Relaxed structures: ScAlN2

One point defect at a time was put into ScAlN2: N vacancy (4-fold site); Al vacancy; Al interstitial. The perfect cell has 32 atoms. Its lattice was held, and the atoms relaxed.

A neutral N vacancy (4-fold site) in ScAlN2 (Pmc21), 32-atom cell, spin-polarized, relaxed in PBEsol:
31
Lattice="0 6.1196 -4.4554 0 -6.1196 -4.4554 -6.8166 0 -4.4554" pbc="T T T"
N -5.12 -1.131 -11.419
Sc -5.067 1.037 -11.383
N -3.41 -2.181 -9.288
Sc -5.117 -1.065 -9.156
Sc -1.706 -1.059 -9.155
N -5.133 1.127 -9.189
Al -3.409 2.085 -9.065
N -3.377 -3.952 -7.058
N -3.44 2.168 -7.058
N -5.092 -1.08 -6.965
N -1.697 -1.131 -6.963
N 0 2.186 -6.962
Al 0 -2.175 -6.872
Sc -1.75 1.037 -6.928
Sc -5.178 1.074 -6.938
Al -3.397 -2.083 -6.835
Al -3.419 4.037 -6.835
Al 0 2.087 -4.895
N -3.407 -2.181 -4.832
N 0 -2.206 -4.79
N 0 3.947 -4.817
N -1.68 -4.991 -4.735
Sc -5.111 -1.059 -4.699
Sc -1.699 -1.065 -4.7
N -5.137 1.128 -4.735
N -1.684 1.127 -4.734
Al -3.407 2.085 -4.609
Al 0 -4.04 -4.498
N -1.725 -1.08 -2.509
Sc -1.638 1.074 -2.483
Al 0 -2.022 -2.413

A neutral Al vacancy in ScAlN2 (Pmc21), 32-atom cell, spin-polarized, relaxed in PBEsol:
31
Lattice="0 6.1196 -4.4554 0 -6.1196 -4.4554 -6.8166 0 -4.4554" pbc="T T T"
N -5.169 -1.145 -11.443
N -3.368 -2.217 -9.307
Sc -4.984 -0.932 -9.176
N -5.141 1.128 -9.238
N -2.015 0.844 -9.143
Al -3.499 2.038 -9.044
N -3.431 -3.936 -7.06
N -3.385 2.184 -7.06
Sc -5.151 -5.004 -7.044
N -1.647 -1.145 -6.987
N -5.071 -1.04 -6.991
Sc -1.666 1.116 -7.044
Al -3.397 -2.073 -6.86
Al -3.42 4.046 -6.86
Sc -5.104 1.106 -6.736
N 0 2.597 -6.569
Al 0 -2.121 -6.516
N 0 3.457 -5.444
N -3.449 -2.217 -4.852
N -1.676 1.128 -4.782
N 0 -1.829 -4.698
Sc -5.152 -1.185 -4.732
Sc -1.832 -0.932 -4.721
N -4.801 0.844 -4.687
Sc -1.665 4.934 -4.732
Al -3.318 2.038 -4.589
Al 0 1.873 -4.451
Al 0 -1.816 -2.867
N 0 2.232 -2.624
N -1.746 -1.04 -2.535
Sc -1.713 1.106 -2.28

A neutral Al interstitial in ScAlN2 (Pmc21), 32-atom cell, spin-polarized, relaxed in PBEsol:
33
Lattice="0 6.1196 -4.4554 0 -6.1196 -4.4554 -6.8166 0 -4.4554" pbc="T T T"
Al -6.581 -1.947 -11.621
N -6.647 2.219 -11.328
N -3.373 -2.05 -9.161
Sc -5.191 -0.99 -9.174
N -6.642 4.071 -9.159
Sc -1.6 -0.907 -9.144
N -5.035 1.193 -9.105
Al -6.729 2.152 -9.126
Al -6.598 -4.007 -8.789
Al -3.422 2.107 -8.789
Al -3.439 -1.943 -7.166
N -3.127 -3.798 -7.052
Sc -4.841 -4.996 -6.852
N -1.601 -1.165 -6.939
N -5.084 -1.054 -6.948
Sc -1.599 1.079 -6.866
N -3.368 2.22 -6.872
N -4.939 5.06 -6.945
Sc -5.172 1.129 -6.848
Al -6.713 -2.027 -6.682
Al -3.301 4.096 -6.685
Al -1.603 -3.065 -5.88
N -3.157 -2.248 -4.876
N -0.05 -2.241 -4.875
N -1.595 1.207 -4.763
N -1.601 -4.774 -4.731
Sc -4.822 -0.985 -4.715
N -4.986 1.2 -4.651
Al -3.286 2.148 -4.669
Sc -1.608 -0.9 -4.623
Sc -1.608 0.903 -2.6
N -0.077 2.315 -2.595
N -1.596 -1.193 -2.42
